Relaxed structures: LiRhO2

In LiRhO2, one Li atom in 8 was replaced by Co, Zn or Cd. All runs used one cell of 32 atoms, in which the atoms and the lattice relaxed.

LiRhO2 (I41/amd), relaxed in PBE (VASP):
{"group": "I4_1/amd", "origin": 2, "cell": {"a": 6.057, "c": 8.569}, "sites": [["Li", "8c", 0, 0, 0], ["O", "16h", 0, 0.0157, 0.2579], ["Rh", "8d", 0, 0, 0.5]]}

Co substituting for Li in LiRhO2 (I41/amd), 1 in 8, spin-polarized, relaxed in PBE (VASP):
{"group": "P2/m", "cell": {"a": 6.08, "b": 6.1, "c": 8.546, "beta": 90.43}, "sites": [["Co", "1h", 0.5, 0.5, 0.5], ["Li", "1a", 0, 0, 0], ["Li", "1d", 0.5, 0, 0], ["Li", "1f", 0, 0.5, 0.5], ["Li", "4o", 0.2486, 0.2459, 0.2467], ["O", "2m", 0.0155, 0, 0.7435], ["O", "2m", 0.4821, 0, 0.7445], ["O", "2n", 0.0144, 0.5, 0.7573], ["O", "2n", 0.477, 0.5, 0.7509], ["O", "4o", 0.249, 0.2673, 0.9939], ["O", "4o", 0.2582, 0.2381, 0.5094], ["Rh", "1b", 0, 0.5, 0], ["Rh", "1c", 0, 0, 0.5], ["Rh", "1e", 0.5, 0.5, 0], ["Rh", "1g", 0.5, 0, 0.5], ["Rh", "4o", 0.2473, 0.2489, 0.7518]]}

Zn substituting for Li in LiRhO2 (I41/amd), 1 in 8, spin-polarized, relaxed in PBE (VASP):
{"group": "P2/m", "cell": {"a": 6.09, "b": 6.102, "c": 8.597, "beta": 90.38}, "sites": [["Li", "1a", 0, 0, 0], ["Li", "1d", 0.5, 0, 0], ["Li", "1f", 0, 0.5, 0.5], ["Li", "4o", 0.2457, 0.2443, 0.2446], ["O", "2m", 0.017, 0, 0.7429], ["O", "2m", 0.4828, 0, 0.7424], ["O", "2n", 0.0173, 0.5, 0.7585], ["O", "2n", 0.4814, 0.5, 0.7529], ["O", "4o", 0.2488, 0.2666, 0.993], ["O", "4o", 0.2589, 0.241, 0.5087], ["Rh", "1b", 0, 0.5, 0], ["Rh", "1c", 0, 0, 0.5], ["Rh", "1e", 0.5, 0.5, 0], ["Rh", "1g", 0.5, 0, 0.5], ["Rh", "4o", 0.2486, 0.2489, 0.7517], ["Zn", "1h", 0.5, 0.5, 0.5]]}

Cd substituting for Li in LiRhO2 (I41/amd), 1 in 8, spin-polarized, relaxed in PBE (VASP):
{"group": "P2/m", "cell": {"a": 6.139, "b": 6.165, "c": 8.717, "beta": 90.53}, "sites": [["Cd", "1h", 0.5, 0.5, 0.5], ["Li", "1a", 0, 0, 0], ["Li", "1d", 0.5, 0, 0], ["Li", "1f", 0, 0.5, 0.5], ["Li", "4o", 0.2413, 0.2363, 0.2334], ["O", "2m", 0.0126, 0, 0.7434], ["O", "2m", 0.4801, 0, 0.7424], ["O", "2n", 0.0167, 0.5, 0.7609], ["O", "2n", 0.4718, 0.5, 0.7625], ["O", "4o", 0.2457, 0.2264, 0.5162], ["O", "4o", 0.2487, 0.2688, 0.9943], ["Rh", "1b", 0, 0.5, 0], ["Rh", "1c", 0, 0, 0.5], ["Rh", "1e", 0.5, 0.5, 0], ["Rh", "1g", 0.5, 0, 0.5], ["Rh", "4o", 0.2451, 0.2476, 0.7546]]}
